Relaxed structures: CaTiIrAl

Biaxial strain was applied to CaTiIrAl in the (110) plane. Positive strain is tensile. Indices refer to the conventional cell of the ordered crystal (P4/nmm). On the tetragonal axes of the simpler crystal in which Ca and Ir aren't told apart, (110) is of the type {100}. The atoms and the rest of the lattice relaxed, so that the only stress is the imposed one.

CaTiIrAl (P4/nmm), relaxed in LAK (VASP):
{"group": "P4/nmm", "origin": 2, "cell": {"a": 4.674, "c": 6.515}, "sites": [["Al", "2a", 0.25, 0.75, 0], ["Ca", "2c", 0.25, 0.25, 0.2365], ["Ir", "2c", 0.25, 0.25, 0.7185], ["Ti", "2b", 0.25, 0.75, 0.5]]}

CaTiIrAl (P4/nmm), relaxed in SCAN+rVV10 (VASP):
{"group": "P4/nmm", "origin": 2, "cell": {"a": 4.597, "c": 6.402}, "sites": [["Al", "2a", 0.25, 0.75, 0], ["Ca", "2c", 0.25, 0.25, 0.2418], ["Ir", "2c", 0.25, 0.25, 0.7227], ["Ti", "2b", 0.25, 0.75, 0.5]]}

CaTiIrAl (P4/nmm), -0.5% biaxial strain in the (110) plane, relaxed in r2SCAN (VASP):
{"group": "Cmme", "cell": {"a": 6.512, "b": 6.571, "c": 6.441}, "sites": [["Al", "4a", 0.25, 0, 0], ["Ca", "4g", 0, 0.25, 0.7616], ["Ir", "4g", 0, 0.25, 0.279], ["Ti", "4b", 0.25, 0, 0.5]]}

CaTiIrAl (P4/nmm), -0.5% biaxial strain in the (110) plane, relaxed in PBEsol (VASP):
{"group": "Cmme", "cell": {"a": 6.462, "b": 6.521, "c": 6.404}, "sites": [["Al", "4a", 0.25, 0, 0], ["Ca", "4g", 0, 0.25, 0.76], ["Ir", "4g", 0, 0.25, 0.2792], ["Ti", "4b", 0.25, 0, 0.5]]}

CaTiIrAl (P4/nmm), -0.5% biaxial strain in the (110) plane, relaxed in SCAN+rVV10 (VASP):
{"group": "Cmme", "cell": {"a": 6.47, "b": 6.523, "c": 6.37}, "sites": [["Al", "4a", 0.25, 0, 0], ["Ca", "4g", 0, 0.25, 0.7577], ["Ir", "4g", 0, 0.25, 0.2764], ["Ti", "4b", 0.25, 0, 0.5]]}

CaTiIrAl (P4/nmm), -1% biaxial strain in the (110) plane, relaxed in r2SCAN (VASP):
{"group": "Cmme", "cell": {"a": 6.479, "b": 6.598, "c": 6.409}, "sites": [["Al", "4a", 0.25, 0, 0], ["Ca", "4g", 0, 0.25, 0.7616], ["Ir", "4g", 0, 0.25, 0.2781], ["Ti", "4b", 0.25, 0, 0.5]]}

CaTiIrAl (P4/nmm), -1% biaxial strain in the (110) plane, relaxed in PBEsol (VASP):
{"group": "Cmme", "cell": {"a": 6.43, "b": 6.548, "c": 6.372}, "sites": [["Al", "4a", 0.25, 0, 0], ["Ca", "4g", 0, 0.25, 0.7601], ["Ir", "4g", 0, 0.25, 0.2782], ["Ti", "4b", 0.25, 0, 0.5]]}

CaTiIrAl (P4/nmm), -1% biaxial strain in the (110) plane, relaxed in SCAN+rVV10 (VASP):
{"group": "Cmme", "cell": {"a": 6.437, "b": 6.548, "c": 6.338}, "sites": [["Al", "4a", 0.25, 0, 0], ["Ca", "4g", 0, 0.25, 0.7581], ["Ir", "4g", 0, 0.25, 0.2755], ["Ti", "4b", 0.25, 0, 0.5]]}

CaTiIrAl (P4/nmm), -1.5% biaxial strain in the (110) plane, relaxed in r2SCAN (VASP):
{"group": "Cmme", "cell": {"a": 6.447, "b": 6.625, "c": 6.377}, "sites": [["Al", "4a", 0.25, 0, 0], ["Ca", "4g", 0, 0.25, 0.7616], ["Ir", "4g", 0, 0.25, 0.2772], ["Ti", "4b", 0.25, 0, 0.5]]}

CaTiIrAl (P4/nmm), -1.5% biaxial strain in the (110) plane, relaxed in PBEsol (VASP):
{"group": "Cmme", "cell": {"a": 6.397, "b": 6.577, "c": 6.339}, "sites": [["Al", "4a", 0.25, 0, 0], ["Ca", "4g", 0, 0.25, 0.76], ["Ir", "4g", 0, 0.25, 0.2773], ["Ti", "4b", 0.25, 0, 0.5]]}

CaTiIrAl (P4/nmm), -1.5% biaxial strain in the (110) plane, relaxed in LAK (VASP):
{"group": "Cmme", "cell": {"a": 6.509, "b": 6.685, "c": 6.417}, "sites": [["Al", "4a", 0.25, 0, 0], ["Ca", "4g", 0, 0.25, 0.7627], ["Ir", "4g", 0, 0.25, 0.2786], ["Ti", "4b", 0.25, 0, 0.5]]}

CaTiIrAl (P4/nmm), -1.5% biaxial strain in the (110) plane, relaxed in SCAN+rVV10 (VASP):
{"group": "Cmme", "cell": {"a": 6.405, "b": 6.573, "c": 6.306}, "sites": [["Al", "4a", 0.25, 0, 0], ["Ca", "4g", 0, 0.25, 0.758], ["Ir", "4g", 0, 0.25, 0.2745], ["Ti", "4b", 0.25, 0, 0.5]]}

CaTiIrAl (P4/nmm), -1.5% biaxial strain in the (110) plane, other dimensions held, relaxed in r2SCAN (VASP):
{"group": "Cmme", "cell": {"a": 6.447, "b": 6.545, "c": 6.377}, "sites": [["Al", "4a", 0.25, 0, 0], ["Ca", "4g", 0, 0.25, 0.7612], ["Ir", "4g", 0, 0.25, 0.2764], ["Ti", "4b", 0.25, 0, 0.5]]}

CaTiIrAl (P4/nmm), -1.5% biaxial strain in the (110) plane, other dimensions held, relaxed in PBEsol (VASP):
{"group": "Cmme", "cell": {"a": 6.397, "b": 6.495, "c": 6.339}, "sites": [["Al", "4a", 0.25, 0, 0], ["Ca", "4g", 0, 0.25, 0.7596], ["Ir", "4g", 0, 0.25, 0.2764], ["Ti", "4b", 0.25, 0, 0.5]]}

CaTiIrAl (P4/nmm), -1.5% biaxial strain in the (110) plane, other dimensions held, relaxed in SCAN+rVV10 (VASP):
{"group": "Cmme", "cell": {"a": 6.405, "b": 6.502, "c": 6.306}, "sites": [["Al", "4a", 0.25, 0, 0], ["Ca", "4g", 0, 0.25, 0.7577], ["Ir", "4g", 0, 0.25, 0.2738], ["Ti", "4b", 0.25, 0, 0.5]]}
